Relaxed structures from a DFT study of C on Ge's site in GeSi (F-43m); ordered model, neutral

They can include metastable forms, forms that only their symmetry keeps from distorting, and reference structures, such as a clean host or a free molecule. Many lattices were held, and may come from another functional.

A supercell with the defect (1 C, 31 Ge and 32 Si atoms), relaxed in r2SCAN:
64
Lattice="0 11.1066 0 -11.1066 0 0 0 0 11.1066" pbc="T T T"
Ge -5.553 0 0
C 0 0 0
Ge -2.707 2.707 0.007
Ge -5.553 5.553 0
Ge 0 5.554 0
Ge -8.4 8.4 0.007
Si -9.93 1.176 1.176
Si -1.176 9.931 1.176
Si -4.162 1.39 1.39
Si -6.976 4.131 1.385
Si -1.39 4.162 1.39
Si -9.717 6.945 1.39
Si -4.131 6.976 1.385
Si -6.945 9.717 1.39
Ge -2.707 0.007 2.707
Ge -0.007 2.707 2.707
Ge -11.1 8.4 2.707
Ge -8.4 11.1 2.707
Ge -5.557 2.775 2.775
Ge -8.332 5.55 2.775
Ge -2.775 5.557 2.775
Ge -5.549 8.332 2.775
Si -6.976 1.386 4.131
Si -9.721 4.131 4.131
Si -1.385 6.976 4.131
Si -4.131 9.721 4.131
Si -1.39 1.39 4.161
Si -4.166 4.166 4.166
Si -6.94 6.94 4.166
Si -9.717 9.717 4.162
Ge -8.332 2.775 5.549
Ge -2.775 8.332 5.549
Ge -5.553 0 5.553
Ge 0 0 5.553
Ge -2.775 2.775 5.557
Ge -5.553 5.553 5.553
Ge 0 5.553 5.553
Ge -8.332 8.332 5.557
Si -9.717 1.39 6.945
Si -6.94 4.166 6.94
Si -4.166 6.94 6.94
Si -1.39 9.717 6.944
Si -4.131 1.386 6.975
Si -1.385 4.131 6.975
Si -9.721 6.976 6.975
Si -6.976 9.721 6.975
Ge -5.549 2.775 8.331
Ge -2.775 5.549 8.331
Ge -8.332 5.557 8.331
Ge -5.557 8.332 8.331
Ge -8.4 0.007 8.4
Ge -11.1 2.707 8.4
Ge -0.007 8.4 8.399
Ge -2.707 11.1 8.399
Si -6.945 1.39 9.717
Si -4.131 4.131 9.721
Si -9.717 4.162 9.717
Si -1.39 6.945 9.717
Si -6.976 6.976 9.721
Si -4.162 9.717 9.717
Si -1.176 1.176 9.93
Si -9.93 9.931 9.93
Ge -8.4 2.707 11.099
Ge -2.707 8.4 11.099

A supercell with the defect (1 C, 107 Ge and 108 Si atoms), relaxed in r2SCAN:
216
Lattice="0 16.6599 0 -16.6599 0 0 0 0 16.6599" pbc="T T T"
C -16.658 0.003 -0.002
Ge -11.117 0.001 0
Ge -5.545 0.001 0
Ge -2.696 2.697 0.009
Ge -8.33 2.775 0
Ge -11.138 5.523 0.001
Ge -5.522 5.522 0
Ge 0 5.545 0
Ge -13.886 8.331 0
Ge -8.33 8.331 0
Ge -2.774 8.331 0
Ge -11.138 11.139 0
Ge -5.522 11.139 0
Ge -0.001 11.117 0.001
Ge -8.33 13.887 0
Ge -13.965 13.965 0.009
Si -15.491 1.17 1.17
Si -1.169 15.492 1.169
Si -9.723 1.385 1.386
Si -4.158 1.391 1.391
Si -12.549 4.112 1.385
Si -6.939 4.161 1.388
Si -1.392 4.157 1.392
Si -15.275 6.938 1.386
Si -9.733 6.927 1.386
Si -4.162 6.938 1.388
Si -12.5 9.722 1.388
Si -6.928 9.732 1.385
Si -1.387 9.722 1.387
Si -15.27 12.503 1.392
Si -9.722 12.499 1.388
Si -4.113 12.548 1.383
Si -12.504 15.269 1.392
Si -6.939 15.274 1.387
Ge -2.696 0.01 2.696
Ge -0.009 2.696 2.696
Ge -16.652 13.965 2.696
Ge -13.965 16.652 2.696
Ge -8.33 0.001 2.774
Ge -11.119 2.77 2.77
Ge -5.551 2.777 2.776
Ge -13.891 5.542 2.77
Ge -8.332 5.551 2.773
Ge -2.777 5.552 2.777
Ge -11.11 8.329 2.773
Ge -5.551 8.332 2.773
Ge 0 8.331 2.774
Ge -13.884 11.109 2.777
Ge -8.328 11.11 2.773
Ge -2.77 11.12 2.77
Ge -11.109 13.884 2.777
Ge -5.541 13.891 2.77
Si -12.55 1.383 4.112
Si -15.278 4.112 4.112
Si -1.383 12.548 4.113
Si -4.113 15.278 4.113
Si -6.94 1.387 4.162
Si -1.391 1.391 4.158
Si -9.726 4.16 4.161
Si -4.166 4.166 4.166
Si -12.501 6.935 4.161
Si -6.943 6.942 4.163
Si -1.388 6.938 4.162
Si -15.274 9.721 4.162
Si -9.718 9.718 4.163
Si -4.161 9.725 4.161
Si -12.495 12.494 4.166
Si -6.936 12.5 4.161
Si -15.27 15.269 4.159
Si -9.723 15.273 4.162
Ge -11.139 0.002 5.522
Ge -5.522 0.001 5.522
Ge 0 0.001 5.545
Ge -13.891 2.771 5.541
Ge 0 5.522 5.522
Ge 0 11.139 5.522
Ge -2.77 13.891 5.541
Ge -8.332 2.774 5.551
Ge -2.777 2.777 5.551
Ge -11.109 5.552 5.552
Ge -5.554 5.554 5.554
Ge -13.887 8.329 5.551
Ge -8.33 8.331 5.553
Ge -2.773 8.332 5.551
Ge -11.106 11.107 5.554
Ge -5.552 11.109 5.552
Ge -13.884 13.884 5.551
Ge -8.329 13.888 5.551
Si -15.275 1.386 6.939
Si -9.733 1.385 6.928
Si -4.162 1.387 6.94
Si -12.501 4.16 6.936
Si -6.943 4.163 6.943
Si -1.388 4.161 6.939
Si -15.276 6.927 6.928
Si -9.72 6.941 6.942
Si -4.163 6.942 6.943
Si -12.498 9.718 6.943
Si -6.942 9.719 6.942
Si -1.385 9.732 6.928
Si -15.274 12.499 6.939
Si -9.718 12.498 6.943
Si -4.161 12.5 6.936
Si -12.5 15.273 6.939
Si -6.928 15.276 6.928
Si -1.387 15.274 6.939
Ge -13.886 0.001 8.33
Ge -8.33 0.001 8.33
Ge -2.774 0.001 8.33
Ge -11.11 2.774 8.328
Ge -5.551 2.774 8.332
Ge 0 2.775 8.33
Ge -13.887 5.551 8.328
Ge -8.33 5.553 8.33
Ge -2.773 5.551 8.332
Ge -11.108 8.331 8.33
Ge -5.553 8.331 8.33
Ge 0 8.331 8.33
Ge -13.887 11.11 8.332
Ge -8.33 11.108 8.33
Ge -2.773 11.11 8.328
Ge -11.11 13.888 8.332
Ge -5.551 13.888 8.328
Ge 0 13.887 8.33
Si -12.5 1.387 9.722
Si -6.928 1.385 9.733
Si -1.386 1.385 9.723
Si -15.274 4.161 9.722
Si -9.718 4.163 9.718
Si -4.161 4.16 9.726
Si -12.498 6.943 9.718
Si -6.941 6.941 9.72
Si -1.386 6.928 9.733
Si -15.276 9.733 9.734
Si -9.72 9.719 9.72
Si -4.163 9.718 9.718
Si -12.501 12.5 9.726
Si -6.943 12.498 9.718
Si -1.388 12.499 9.722
Si -15.276 15.275 9.723
Si -9.733 15.276 9.734
Si -4.162 15.273 9.723
Ge -11.138 0 11.138
Ge -5.522 0.002 11.139
Ge 0 0.001 11.117
Ge -13.884 2.777 11.109
Ge -8.328 2.774 11.11
Ge -2.77 2.77 11.119
Ge -0.001 5.523 11.138
Ge -11.106 5.554 11.107
Ge -5.552 5.552 11.109
Ge -13.887 8.333 11.11
Ge -8.33 8.331 11.108
Ge -2.773 8.329 11.11
Ge -11.109 11.109 11.109
Ge -5.554 11.107 11.106
Ge 0 11.139 11.139
Ge -13.891 13.891 11.119
Ge -8.332 13.888 11.11
Ge -2.777 13.884 11.109
Si -15.27 1.391 12.504
Si -9.722 1.387 12.5
Si -4.112 1.383 12.55
Si -1.385 4.112 12.549
Si -12.495 4.166 12.495
Si -6.936 4.16 12.501
Si -15.274 6.939 12.5
Si -9.718 6.943 12.498
Si -4.161 6.935 12.501
Si -12.501 9.725 12.501
Si -6.943 9.718 12.498
Si -1.388 9.722 12.5
Si -15.278 12.549 12.55
Si -9.725 12.5 12.501
Si -4.166 12.494 12.495
Si -12.549 15.276 12.549
Si -6.939 15.273 12.5
Si -1.392 15.269 12.504
Ge -8.33 0.001 13.886
Ge -11.109 2.777 13.884
Ge -5.541 2.771 13.891
Ge -2.77 5.542 13.891
Ge -13.884 5.552 13.884
Ge -8.328 5.551 13.887
Ge -11.11 8.333 13.887
Ge -5.551 8.329 13.887
Ge 0 8.331 13.886
Ge -13.89 11.12 13.891
Ge -8.332 11.11 13.887
Ge -2.777 11.109 13.884
Ge -11.119 13.891 13.891
Ge -5.551 13.884 13.884
Ge -13.963 0.007 13.963
Ge -16.654 2.698 13.963
Ge -0.009 13.965 13.965
Ge -2.696 16.652 13.965
Si -12.504 1.391 15.27
Si -6.939 1.386 15.275
Si -4.112 4.112 15.278
Si -15.27 4.157 15.27
Si -9.722 4.161 15.274
Si -12.5 6.939 15.274
Si -6.928 6.927 15.276
Si -1.386 6.938 15.275
Si -15.275 9.723 15.275
Si -9.734 9.733 15.276
Si -4.162 9.721 15.274
Si -12.549 12.549 15.278
Si -6.939 12.499 15.274
Si -1.392 12.503 15.27
Si -9.723 15.275 15.276
Si -4.158 15.269 15.27
Si -1.17 1.17 15.491
Si -15.491 15.491 15.492
Ge -13.963 2.698 16.654
Ge -2.696 13.965 16.652

A supercell with the defect (1 C, 31 Ge and 32 Si atoms), relaxed in HSE06 with r2SCAN's correction to the forces for the k-mesh:
64
Lattice="0 11.0927 0 -11.0927 0 0 0 0 11.0927" pbc="T T T"
Ge -5.547 0.003 0.001
C -0.001 0.002 0.001
Ge -2.703 2.704 0.008
Ge -5.547 5.549 0.001
Ge -0.001 5.549 0.001
Ge -8.392 8.393 0.009
Si -9.924 1.172 1.174
Si -1.174 9.923 1.174
Si -4.159 1.389 1.391
Si -6.97 4.126 1.385
Si -1.39 4.158 1.391
Si -9.707 6.937 1.391
Si -4.128 6.969 1.386
Si -6.939 9.706 1.391
Ge -2.703 0.009 2.703
Ge -0.008 2.704 2.703
Ge -11.087 8.393 2.703
Ge -8.392 11.088 2.703
Ge -5.552 2.774 2.773
Ge -8.322 5.545 2.773
Ge -2.773 5.553 2.773
Ge -5.543 8.324 2.773
Si -6.97 1.384 4.128
Si -9.713 4.126 4.128
Si -1.386 6.969 4.128
Si -4.128 9.711 4.128
Si -1.391 1.389 4.159
Si -4.164 4.162 4.164
Si -6.935 6.933 4.164
Si -9.707 9.706 4.159
Ge -5.547 0.002 5.547
Ge -0.001 0.003 5.547
Ge -8.322 2.774 5.543
Ge -5.548 5.549 5.548
Ge -0.001 5.549 5.547
Ge -2.773 8.324 5.543
Ge -2.772 2.774 5.552
Ge -8.323 8.324 5.552
Si -9.707 1.389 6.939
Si -6.934 4.162 6.935
Si -4.164 6.933 6.935
Si -1.391 9.706 6.939
Si -4.128 1.384 6.97
Si -1.385 4.126 6.97
Si -9.713 6.969 6.97
Si -6.97 9.711 6.97
Ge -5.543 2.774 8.323
Ge -2.772 5.545 8.323
Ge -8.322 5.554 8.323
Ge -5.552 8.324 8.323
Ge -8.392 0.009 8.392
Ge -11.087 2.704 8.392
Ge -0.009 8.393 8.392
Ge -2.703 11.088 8.392
Si -6.939 1.389 9.707
Si -4.128 4.126 9.713
Si -9.707 4.158 9.707
Si -1.391 6.937 9.707
Si -6.97 6.969 9.713
Si -4.159 9.706 9.707
Si -1.174 1.172 9.924
Si -9.924 9.922 9.924
Ge -8.392 2.704 11.087
Ge -2.703 8.393 11.087

A supercell with the defect (1 C, 31 Ge and 32 Si atoms), relaxed in PBEsol with r2SCAN's correction to the forces for the k-mesh:
64
Lattice="0 11.1205 0 -11.1205 0 0 0 0 11.1205" pbc="T T T"
Ge -5.562 0.003 0.001
C 0 0.004 0
Ge -2.707 2.708 0.007
Ge -5.562 5.562 0.002
Ge -0.001 5.562 0.001
Ge -8.416 8.417 0.007
Si -9.955 1.169 1.172
Si -1.169 9.954 1.17
Si -4.17 1.393 1.394
Si -6.989 4.135 1.389
Si -1.394 4.168 1.394
Si -9.731 6.955 1.394
Si -4.136 6.988 1.388
Si -6.956 9.73 1.394
Ge -2.706 0.008 2.706
Ge -0.007 2.708 2.707
Ge -11.116 8.418 2.706
Ge -8.416 11.117 2.707
Ge -5.566 2.78 2.78
Ge -8.344 5.559 2.78
Ge -2.78 5.567 2.78
Ge -5.557 8.345 2.78
Si -6.989 1.387 4.137
Si -9.737 4.135 4.136
Si -1.388 6.988 4.136
Si -4.136 9.737 4.136
Si -1.394 1.393 4.169
Si -4.174 4.173 4.174
Si -6.951 6.95 4.174
Si -9.732 9.73 4.17
Ge -5.562 0.002 5.562
Ge -0.001 0.003 5.562
Ge -8.343 2.781 5.557
Ge -2.78 2.78 5.566
Ge -5.561 5.563 5.562
Ge -0.002 5.562 5.562
Ge -8.344 8.344 5.566
Ge -2.78 8.345 5.557
Si -9.731 1.393 6.957
Si -4.137 1.387 6.989
Si -1.389 4.135 6.989
Si -6.951 4.173 6.951
Si -9.737 6.988 6.989
Si -4.174 6.95 6.951
Si -6.989 9.735 6.989
Si -1.394 9.73 6.956
Ge -5.557 2.781 8.343
Ge -8.343 5.567 8.343
Ge -2.78 5.558 8.344
Ge -5.566 8.344 8.344
Ge -8.416 0.006 8.416
Ge -11.118 2.708 8.416
Ge -0.007 8.417 8.416
Ge -2.707 11.117 8.416
Si -6.957 1.393 9.731
Si -4.136 4.135 9.737
Si -9.731 4.168 9.731
Si -6.989 6.988 9.737
Si -1.394 6.955 9.732
Si -4.17 9.73 9.732
Si -1.172 1.169 9.955
Si -9.955 9.952 9.955
Ge -8.416 2.708 11.118
Ge -2.706 8.418 11.116
